Orthorhombic Nb3CN2 from first principles

Nb3CN2 was modelled from Nb3CN2 (Pmmn; itself made from NbN by substitution) by rearranging the C and N atoms into a pattern of space group Pmmm.

How was it computed?
PBE: plane-wave DFT (VASP), gave the structure
MACE-MPA-0: machine-learned potential, relaxed for itself

Computing times, on virtual CPUs of a shared server
Method | k-points | One run
PBE (VASP) | 10×7×3 | 4.6 min on 1 CPU
r2SCAN (VASP) | 10×7×3 | 6.8 min on 1 CPU
MACE-MPA-0 | n/a | under 1 s on 1 CPU
One run is the wall time to compute the 12-atom cell from scratch, at fixed geometry with those k-points, plus any analysis of its bands, orbitals and charges, which differs between methods.

A machine-learned potential finds that this structure, once disturbed, distorts and gains at least 15 meV per atom. The density of states is a broadened average over interpolated bands, and can be 20% or more from the value at the Fermi level itself. The formation energy's elemental references include diamond-cubic C.

Where are the atoms?
The crystal is orthorhombic (Pmmm). Its primitive cell in POSCAR format:
Nb3CN2
1.0
-3.1378 0 0.0093
0 -4.4428 0
0.028 0 9.4385
C N Nb
2 4 6
Direct
0 0 0.5856
0 0 0.9167
0.5 0.5 0.4141
0.5 0.5 0.7512
0.5 0.5 0.0882
0 0 0.2512
0 0.5 0.9234
0.5 0 0.0775
0 0.5 0.2512
0.5 0 0.4248
0 0.5 0.5789
0.5 0 0.7512

What is known of its stability?
At 0 K, MACE-MPA-0 finds it unstable against strain. In PBE another ordering, of space group Immm, lies 18 meV/atom lower.

What does the calculation predict?
Formation energy (eV/atom): PBE gives −0.882, MACE-MPA-0 gives −0.799
Volume per atom (Å³): PBE gives 10.96, MACE-MPA-0 gives 11.15
Density of states within 0.4 eV of E_F (states/eV per atom): PBE gives 0.46

It has no band gap in PBE, and the states at the Fermi level are mainly Nb d.